Crystal record: LaOs3Si2 (P6/mmm)

The starting structure is that of LaRu3Si2 (P6_3/m), with Ru replaced by Os.

We optimised the atoms and lattice with plane-wave PBEsol in VASP, keeping the symmetry. We then ran r2SCAN (VASP) on the result. For comparison we relaxed it with the machine-learned potential PET-OMat-S.

Computing times, on virtual CPUs of a shared server
Method | k-points | One run
PBEsol (VASP) | 7×7×10 | 1.8 min on 1 CPU
r2SCAN (VASP) | 7×7×10 | 5.2 min on 1 CPU
PET-OMat-S | n/a | under 1 s on 1 CPU
One run is the wall time to compute the 6-atom cell from scratch, at fixed geometry with those k-points, plus any analysis of its bands, orbitals and charges, which differs between methods.

The density of states is a broadened average over interpolated bands, and can be 20% or more from the value at the Fermi level itself. The k-mesh alone can make changes of about 3% in the density of states, so its trend here is hardly resolved.

The crystal is hexagonal (P6/mmm). Its primitive cell in extended XYZ format, in Å:
6
Lattice="2.7698 0 4.7975 2.7698 0 -4.7975 0 3.7521 0" pbc="T T T"
Si 2.77 0 -1.599
Si 2.77 0 1.599
La 0 0 0
Os 1.385 1.876 2.399
Os 2.77 1.876 0
Os 1.385 1.876 -2.399

Formation energy (eV/atom): PBEsol gives −0.416, PET-OMat-S gives −0.406
Volume per atom (Å³): PBEsol gives 16.62, PET-OMat-S gives 17.09
Bulk modulus (GPa): PET-OMat-S gives 203
Density of states at E_F (states/eV per atom): PBEsol gives 0.89, r2SCAN gives 0.80

It has no band gap in PBEsol, and the states at the Fermi level are mainly Os d. With 10×10×13 k-points in place of 7×7×10, PBEsol gives a density of states at E_F of 0.97 states/eV per atom.

At 0 K, PET-OMat-S finds it unstable, with imaginary vibration at the zone centre (down to 55i cm⁻¹).